Computed properties of Sb2Ga2P3Cl3 (Pmm2)

This crystal was built from Sb2Fe2P3Cl3 (Pmm2; itself made from BiFeO3 by substitution) by replacing Fe by Ga.

Method
The geometry is from PBEsol (VASP, 500 eV cutoff) under symmetry constraints. Values from the machine-learned potential SevenNet-l3i5 follow a separate relaxation.

Computing times, on virtual CPUs of a shared server
Method | k-points | One run
PBEsol (VASP) | 9×4×5 | 1.7 min on 2 CPUs
rSCAN (VASP) | 9×4×5 | 2.5 min on 4 CPUs
SevenNet-l3i5 | n/a | under 1 s on 1 CPU
One run is the wall time to compute the 10-atom cell from scratch, at fixed geometry with those k-points, plus any analysis of its bands, orbitals and charges, which differs between methods.

A machine-learned potential finds that this structure, once disturbed, distorts and gains at least 242 meV per atom. The density of states is a broadened average over interpolated bands, and can be 20% or more from the value at the Fermi level itself. The formation energy's elemental references include orthorhombic P.

Structure
The crystal is orthorhombic (Pmm2). Its primitive cell in JSON:
{"lattice_angstrom": [[3.5873, 0.0, 0.0], [0.0, 9.7016, 0.0], [0.0, 0.0, 6.4937]], "species": ["P", "P", "P", "Cl", "Cl", "Cl", "Ga", "Ga", "Sb", "Sb"], "fractional": [[0.0, 0.0, 0.1964], [0.5, 0.0, 0.7851], [0.0, 0.5, 0.0971], [0.0, 0.2519, 0.5081], [0.0, 0.7481, 0.5081], [0.5, 0.5, 0.683], [0.0, 0.0, 0.5613], [0.0, 0.5, 0.4486], [0.5, 0.1963, 0.0641], [0.5, 0.8037, 0.0641]]}

Stability
At 0 K, SevenNet-l3i5 finds it unstable, with imaginary vibration at the zone centre (down to 139i cm⁻¹).

Properties
Property | PBEsol | SevenNet-l3i5
Formation energy (eV/atom) | −0.194 | −0.230
Volume per atom (Å³) | 22.60 | 24.03
Density of states at E_F (states/eV per atom) | 0.30 | n/a

It has no band gap in PBEsol, and the states at the Fermi level are mainly Sb p and P p.